Relaxed structures: CdSnS2

In CdSnS2, every Cd atom was replaced by Zn or Pb. Each began in the structure of CdSnS2, and the atoms and the lattice relaxed within its symmetry.

PbSnS2 (P4mm), held on the lattice of CdSnS2, relaxed in rev-vdW-DF2 (VASP):
{"group": "P4mm", "cell": {"a": 5.03, "c": 3.852}, "sites": [["Pb", "1b", 0.5, 0.5, 0.6568], ["S", "2c", 0, 0.5, 0.0173], ["Sn", "1a", 0, 0, 0.3086]]}
